Monoclinic Dy3Ni2As2P2 from first principles

The starting structure is that of Eu3Al2As4 (C2/c), with Eu replaced by Dy, Al replaced by Ni, and the As on one of its sites replaced by P.

Method
VASP relaxed the atoms and the lattice in PBE, with PBE PAW potentials (P, Ni_pv, As, Dy_3), a 520 eV cutoff, Gaussian smearing of 0.1 eV and 4×4×4 k-points along the computed cell's own vectors. The spins are collinear and spin–orbit coupling is left out, so no moment has an orbital part. An atom's moment is the part within a sphere round it, so the atoms' moments needn't add up to the cell's.

Computing times, on virtual CPUs of a shared Intel Xeon server
Method | k-points | Work | Runs | Total CPU time
PBE (VASP) | 4×4×4 | 1 cell of 18 atoms, relaxed | 7 | 3.4 h
A total includes any relaxation, mostly from another method's geometry, and further runs for band edges, spin states, other properties or references, whose cells and meshes can differ.

The atoms moved far, or the cell changed much in shape, as it relaxed. So its bonds may not be those of the starting structure. The 4f electrons of Dy are frozen in the core, as in Dy³⁺, so no computed moment includes theirs. By Hund's rules the free ion has 10 μB, from spin and orbit together, and a crystal's field can lower that. The PBE formation energy is against the pure elements, each relaxed by the same method, and has no fitted corrections. In a test on known compounds, such values lay typically 0.05 eV per atom from measured enthalpies, and over 0.18 in one case of ten. It doesn't show whether the crystal is stable against other compounds.

Structure
The crystal is monoclinic, C2/c (No. 15), with a = 11.599 Å, b = 9.491 Å, c = 6.494 Å, β = 101.9°. These and the sites are of the conventional cell, and the computed one has 18 atoms.

Element | Site | Position | Spin moment in PBE, without the 4f electrons of Dy (μB)
P | 8f | 0.3245, 0.0767, 0.3856 | 0.00
Ni | 8f | 0.3073, 0.1247, 0.0460 | 0.00
As | 8f | 0.1045, 0.1756, 0.0707 | 0.00
Dy | 8f | 0.1515, 0.1282, 0.6266 | 0.00
Dy | 4e | 0, 0.4135, 1/4 | 0.00

Results
Property | Method and value
Net spin moment of the 18-atom cell, without the 4f electrons of Dy | PBE gives 0.00 μB
Formation energy | PBE gives −1.077 eV/atom
Volume | PBE gives 19.43 Å³ per atom

In PBE the state given has no atom with a moment of 0.1 μB or more, and no gap or one of under 0.1 eV. Its spins started with sizes of 1.5 μB on Ni. The crystal was first relaxed from a start with parallel spins, and two other patterns of signs were then tried at that geometry. Both ended with much the same moments as the first. An order that wasn't tried may lie lower. The relaxation kept the symmetry of the atoms and their starting spins. Any distortions of under 0.02 Å were then averaged out.